Monoclinic Sn4SiGe5 from first principles

Sn4SiGe5 was modelled from Sn2Si3 (C2/m; itself made from Si by substitution) by replacing 83.3% of the Si by Ge in an ordered pattern.

The geometry is from r2SCAN (500 eV cutoff) under symmetry constraints. Values from the machine-learned potential SevenNet-0 follow a separate relaxation.

Computing times, on virtual CPUs of a shared AMD EPYC server
Method | k-points | One run
r2SCAN | 8×6×8 | 4.1 min on 2 CPUs
r2SCAN+rVV10 | 8×6×8 | 76 s on 2 CPUs
HSE06 | 8×6×8 | 95 s on 16 CPUs
SevenNet-0 | n/a | under 1 s on 1 CPU
One run is the wall time to compute the 10-atom cell from scratch, at fixed geometry with those k-points, plus any analysis of its bands, orbitals and charges, which differs between methods.

The density of states is a broadened average over interpolated bands, and can be 20% or more from the value at the Fermi level itself.

The crystal is monoclinic, Cm (No. 8), with a = 21.960 Å, b = 4.246 Å, c = 6.029 Å, β = 105.7°. Its sites are Ge 2a (0.3493, 0, 0.747), 2a (0.2554, 0, 0.901), 2a (0.6517, 0, 0.251), 2a (0.5506, 0, 0.942), 2a (0.4502, 0, 0.056); Si 2a (0.7444, 0, 0.108); Sn 2a (0.8391, 0, 0.479), 2a (0.1601, 0, 0.519), 2a (0.0528, 0, 0.688), 2a (0.9463, 0, 0.308).

Method | Formation energy (eV/atom) | Volume per atom (Å³) | Bulk modulus (GPa) | Density of states within 0.4 eV of E_F (states/eV per atom)
r2SCAN | 0.063 | 27.07 | n/a | 0.04
SevenNet-0 | 0.057 | 28.17 | 46 | n/a

It has no band gap in r2SCAN.

At 0 K, r2SCAN finds no imaginary vibration at the zone centre. In r2SCAN it is unstable against its elements.